Relaxed structures: AuBiTe2

In AuBiTe2, every Bi atom was replaced by As or Sb. Each began in the structure of AuBiTe2, and the atoms and the lattice relaxed within its symmetry.

AuSbTe2 (P3m1), unstable to distortion according to a learned potential, relaxed in PBEsol (VASP) (doubtful):
{"group": "P3m1", "cell": {"a": 4.556, "c": 7.696}, "sites": [["Au", "1b", "1/3", "2/3", 0.9748], ["Sb", "1c", "2/3", "1/3", 0.5276], ["Te", "1b", "1/3", "2/3", 0.3348], ["Te", "1c", "2/3", "1/3", 0.9128]]}
